Crystal record: AgCu2N (P4/mmm)

The starting structure is that of Cu3N (Pm-3m), with 1/3 of the Cu replaced by Ag in one ordered arrangement.

Method
We optimised the atoms and lattice with plane-wave PBEsol in VASP, keeping the symmetry. We then ran LAK (VASP) on the result. For comparison we relaxed it with the machine-learned potential PET-OMat-S.

Computing times, on virtual CPUs of a shared server
Method | k-points | One run
PBEsol (VASP) | 10×10×8 | 56 s on 1 CPU
LAK (VASP) | 10×10×8 | 4.3 min on 2 CPUs
PET-OMat-S | n/a | under 1 s on 1 CPU
One run is the wall time to compute the 4-atom cell from scratch, at fixed geometry with those k-points, plus any analysis of its bands, orbitals and charges, which differs between methods.

Structure
The crystal is tetragonal (P4/mmm). Its primitive cell in POSCAR format:
AgCu2N
1.0
3.7258 0 0
0 3.7258 0
0 0 4.3405
N Cu Ag
1 2 1
Direct
0 0 0
0 0.5 0
0.5 0 0
0 0 0.5

Properties
Property | Method and value
Band gap (eV) | PBEsol gives 0.00, LAK gives 0.33
Formation energy (eV/atom) | PBEsol gives 0.350, PET-OMat-S gives 0.341
Volume per atom (Å³) | PBEsol gives 15.06, PET-OMat-S gives 15.76
Bulk modulus (GPa) | PBEsol gives 115, PET-OMat-S gives 96
Shear modulus (GPa) | PBEsol gives 35, PET-OMat-S gives 31

It has no band gap in PBEsol.

Stability
At 0 K, PET-OMat-S finds no imaginary vibration in a supercell of 32 atoms. In PBEsol it is unstable against its elements.